Relaxed structures: TiAlAs

In strained TiAlAs, one Ti atom in 8 was replaced by Hf or Ta. All runs used one cell of 24 atoms, in which the atoms and the lattice normal to the strained plane relaxed.

TiAlAs (Fdd2), under +2.4% of biaxial strain in the (001) plane (on the ordered crystal's own axes), relaxed in PBE (VASP):
{"group": "Fdd2", "cell": {"a": 5.174, "b": 9.105, "c": 8.489}, "sites": [["Al", "8a", 0, 0, 0.4159], ["As", "8a", 0, 0, 0.0806], ["Ti", "8a", 0, 0, 0.7534]]}

TiAlAs (Fdd2), under +2.4% of biaxial strain in the (001) plane (on the ordered crystal's own axes), relaxed in r2SCAN (VASP):
{"group": "Fdd2", "cell": {"a": 5.174, "b": 9.105, "c": 8.433}, "sites": [["Al", "8a", 0, 0, 0.4148], ["As", "8a", 0, 0, 0.0817], ["Ti", "8a", 0, 0, 0.7536]]}

Hf substituting for Ti in TiAlAs (Fdd2), under +2.4% of biaxial strain in the (001) plane (on the ordered crystal's own axes), 1 in 8, relaxed in PBE (VASP):
24
Lattice="1.4013 6.7478 -4.2703 -1.4013 -6.7478 -4.2703 -6.5143 2.2494 -4.2703" pbc="T T T"
As -6.465 2.233 -12.109
Ti -5.221 0.005 -10.643
As -3.887 2.264 -9.983
Al -6.505 2.253 -9.262
Hf -2.618 0 -8.515
Ti -5.175 4.499 -8.52
As -2.559 4.504 -7.861
As -5.286 0.017 -7.839
Al -1.323 -2.287 -7.094
Al -6.576 -2.249 -7.129
Al -3.913 2.287 -7.094
Ti -3.954 -2.247 -6.388
Ti -1.282 2.247 -6.388
As -2.618 0 -5.675
As -5.175 4.499 -5.724
As 0.053 4.484 -5.712
Al -2.642 -4.453 -5.01
Al -5.245 -0.004 -4.992
Al -2.594 4.453 -5.01
Ti -1.34 -2.234 -4.23
Ti -3.896 2.234 -4.23
As -1.276 2.244 -3.59
Al -2.618 0 -2.902
Ti -0.015 -0.005 -2.102

Hf substituting for Ti in TiAlAs (Fdd2), under +2.4% of biaxial strain in the (001) plane (on the ordered crystal's own axes), 1 in 8, relaxed in r2SCAN (VASP):
24
Lattice="1.4013 6.7478 -4.2417 -1.4013 -6.7478 -4.2417 -6.5143 2.2494 -4.2417" pbc="T T T"
As -6.468 2.232 -12.02
Ti -5.221 0.004 -10.571
As -3.887 2.263 -9.905
Al -6.505 2.253 -9.21
Hf -2.618 0 -8.455
Ti -5.175 4.499 -8.462
As -5.282 0.018 -7.778
As -2.558 4.506 -7.799
Al -1.324 -2.292 -7.056
Al -6.576 -2.249 -7.091
Al -3.912 2.292 -7.056
Ti -3.955 -2.249 -6.343
Ti -1.281 2.249 -6.343
As -5.175 4.499 -5.679
As 0.053 4.485 -5.664
As -2.618 0 -5.631
Al -2.642 -4.455 -4.985
Al -5.245 -0.004 -4.969
Al -2.594 4.455 -4.985
Ti -1.338 -2.234 -4.201
Ti -3.898 2.234 -4.201
As -1.276 2.242 -3.558
Al -2.618 0 -2.892
Ti -0.015 -0.004 -2.087

Ta substituting for Ti in TiAlAs (Fdd2), under +2.4% of biaxial strain in the (001) plane (on the ordered crystal's own axes), 1 in 8, relaxed in PBE (VASP):
24
Lattice="1.4013 6.7478 -4.2446 -1.4013 -6.7478 -4.2446 -6.5143 2.2494 -4.2446" pbc="T T T"
As -6.5 2.233 -12.024
Ti -5.227 -0.001 -10.577
As -3.898 2.254 -9.923
Al -6.512 2.249 -9.198
Ta -2.618 0 -8.472
Ti -5.175 4.499 -8.464
As -5.25 0.016 -7.779
As -2.561 4.503 -7.805
Al -1.334 -2.259 -7.078
Al -6.576 -2.249 -7.088
Al -3.902 2.26 -7.078
Ti -3.955 -2.236 -6.343
Ti -1.281 2.236 -6.343
As -2.618 0 -5.678
As -5.175 4.499 -5.677
As 0.063 4.494 -5.678
Al -2.673 -4.477 -4.979
Al -5.238 0.001 -4.954
Al -2.563 4.477 -4.979
Ti -1.345 -2.247 -4.218
Ti -3.891 2.248 -4.218
As -1.273 2.245 -3.56
Al -2.618 0 -2.848
Ti -0.009 0.001 -2.088

Ta substituting for Ti in TiAlAs (Fdd2), under +2.4% of biaxial strain in the (001) plane (on the ordered crystal's own axes), 1 in 8, relaxed in r2SCAN (VASP):
24
Lattice="1.4013 6.7478 -4.2159 -1.4013 -6.7478 -4.2159 -6.5143 2.2494 -4.2159" pbc="T T T"
As -6.504 2.233 -11.934
Ti -5.228 -0.001 -10.505
As -3.898 2.253 -9.848
Al -6.513 2.248 -9.144
Ta -2.618 0 -8.414
Ti -5.175 4.499 -8.405
As -5.246 0.016 -7.718
As -2.561 4.502 -7.744
Al -6.576 -2.249 -7.05
Al -1.336 -2.258 -7.04
Al -3.9 2.258 -7.04
Ti -3.956 -2.236 -6.298
Ti -1.281 2.236 -6.298
As -2.618 0 -5.634
As -5.175 4.499 -5.629
As 0.064 4.495 -5.632
Al -2.675 -4.479 -4.956
Al -2.561 4.48 -4.956
Al -5.238 0.001 -4.928
Ti -1.345 -2.249 -4.189
Ti -3.891 2.249 -4.189
As -1.274 2.246 -3.528
Al -2.618 0 -2.836
Ti -0.008 0.001 -2.073
